Computed properties of RbKTc2O8 (I-4)

RbKTc2O8 was built from KTcO4 (I41/a) by replacing 50% of the K by Rb in an ordered pattern.

Method
The geometry is from PBEsol (VASP, 520 eV cutoff) under symmetry constraints. Single-point runs followed with the hybrid HSEsol (VASP). Values from the machine-learned potential SevenNet-l3i5 follow a separate relaxation.

Computing times, on virtual CPUs of a shared server
Method | k-points | One run
PBEsol (VASP) | 5×5×5 | 2.4 min on 1 CPU
HSEsol (VASP) | 3×3×3 | 4.3 min on 8 CPUs
SevenNet-l3i5 | n/a | under 1 s on 1 CPU
One run is the wall time to compute the 12-atom cell from scratch, at fixed geometry with those k-points, plus any analysis of its bands, orbitals and charges, which differs between methods.

Structure
data_RbKTc2O8
_symmetry_space_group_name_H-M 'I-4'
_symmetry_Int_Tables_number 82
_cell_length_a 5.744
_cell_length_b 5.744
_cell_length_c 12.845
_cell_angle_alpha 90
_cell_angle_beta 90
_cell_angle_gamma 90
loop_
_atom_site_label
_atom_site_fract_x
_atom_site_fract_y
_atom_site_fract_z
O1 0.1085 0.7809 0.0764
O2 0.3775 0.2125 0.1742
Rb1 0 0 0.5
K1 0 0.5 0.25
Tc1 0 0 0
Tc2 0.5 0 0.25

Rb has 8 O at 2.87 to 2.94 Å; K has 8 O at 2.82 to 2.89 Å; Tc has 4 O at 1.71 Å.

Properties
Property | Method and value
Band gap (eV) | PBEsol gives 3.50, HSEsol gives 4.84
Formation energy (eV/atom) | PBEsol gives −1.808, SevenNet-l3i5 gives −1.696
Volume per atom (Å³) | PBEsol gives 17.66, SevenNet-l3i5 gives 19.31
Mean static permittivity | PBEsol gives 5.8
Bulk modulus (GPa) | PBEsol gives 21, SevenNet-l3i5 gives 16
Harmonic-mean electron mass (m_e) | PBEsol gives 2.433

In PBEsol the gap is direct; the valence edge is mainly O p; the conduction edge is mainly Tc d and O p. Local-orbital revPBE in the program SIESTA disagrees on the volume per atom, giving 21.17 Å³. mBJ in the program VASP has no result, as it failed a test of convergence.

Stability
At 0 K, PBEsol finds no imaginary vibration at the zone centre.